Relaxed structures: Sc2InGaN4

In Sc2InGaN4, one N atom in 16 (next to 2 In and 4 Sc) was replaced by O or P. All runs used one cell of 32 atoms, in which the atoms and the lattice relaxed.

Sc2InGaN4 (Pmmm), relaxed in r2SCAN:
{"group": "Pmmm", "cell": {"a": 3.144, "b": 4.529, "c": 6.324}, "sites": [["Ga", "1c", 0, 0, 0.5], ["In", "1a", 0, 0, 0], ["N", "1e", 0, 0.5, 0], ["N", "1g", 0, 0.5, 0.5], ["N", "2s", 0.5, 0, 0.2707], ["Sc", "2t", 0.5, 0.5, 0.2571]]}

O substituting for N (next to 2 In and 4 Sc) in Sc2InGaN4 (Pmmm), 1 in 16, relaxed in r2SCAN:
{"group": "Fmmm", "cell": {"a": 9.11, "b": 12.573, "c": 12.636}, "sites": [["Ga", "8d", 0.25, 0, 0.25], ["Ga", "8f", 0.25, 0.25, 0.25], ["In", "8e", 0.25, 0.25, 0], ["In", "8g", 0.2441, 0, 0.5], ["N", "4b", 0, 0, 0.5], ["N", "8c", 0, 0.25, 0.25], ["N", "8h", 0, 0.2491, 0], ["N", "8i", 0, 0, 0.2496], ["N", "32p", 0.2485, 0.1239, 0.1342], ["O", "4a", 0, 0, 0], ["Sc", "16m", 0, 0.1247, 0.372], ["Sc", "16m", 0, 0.1269, 0.1307]]}

O substituting for N (next to 2 In and 4 Sc) in Sc2InGaN4 (Pmmm), 1 in 16, relaxed in PBEsol:
{"group": "Fmmm", "cell": {"a": 9.085, "b": 12.52, "c": 12.583}, "sites": [["Ga", "8d", 0.25, 0, 0.25], ["Ga", "8f", 0.25, 0.25, 0.25], ["In", "8e", 0.25, 0.25, 0], ["In", "8g", 0.2438, 0, 0.5], ["N", "4b", 0, 0, 0.5], ["N", "8c", 0, 0.25, 0.25], ["N", "8h", 0, 0.2492, 0], ["N", "8i", 0, 0, 0.2497], ["N", "32p", 0.2484, 0.1239, 0.1344], ["O", "4a", 0, 0, 0], ["Sc", "16m", 0, 0.1247, 0.3721], ["Sc", "16m", 0, 0.1268, 0.1305]]}

P substituting for N (next to 2 In and 4 Sc) in Sc2InGaN4 (Pmmm), 1 in 16, relaxed in r2SCAN:
{"group": "Fmmm", "cell": {"a": 9.128, "b": 12.766, "c": 12.913}, "sites": [["Ga", "8d", 0.25, 0, 0.25], ["Ga", "8f", 0.25, 0.25, 0.25], ["In", "8e", 0.25, 0.25, 0], ["In", "8g", 0.236, 0, 0.5], ["N", "4b", 0, 0, 0.5], ["N", "8c", 0, 0.25, 0.25], ["N", "8h", 0, 0.2456, 0.5], ["N", "8i", 0, 0, 0.2533], ["N", "32p", 0.2478, 0.127, 0.3626], ["P", "4a", 0, 0, 0], ["Sc", "16m", 0, 0.1251, 0.3724], ["Sc", "16m", 0, 0.1319, 0.138]]}

P substituting for N (next to 2 In and 4 Sc) in Sc2InGaN4 (Pmmm), 1 in 16, relaxed in PBEsol:
{"group": "Fmmm", "cell": {"a": 9.11, "b": 12.707, "c": 12.85}, "sites": [["Ga", "8d", 0.25, 0, 0.25], ["Ga", "8f", 0.25, 0.25, 0.25], ["In", "8e", 0.25, 0.25, 0], ["In", "8g", 0.2357, 0, 0.5], ["N", "4b", 0, 0, 0.5], ["N", "8c", 0, 0.25, 0.25], ["N", "8h", 0, 0.2457, 0.5], ["N", "8i", 0, 0, 0.2534], ["N", "32p", 0.248, 0.1269, 0.3626], ["P", "4a", 0, 0, 0], ["Sc", "16m", 0, 0.125, 0.3727], ["Sc", "16m", 0, 0.1321, 0.1379]]}
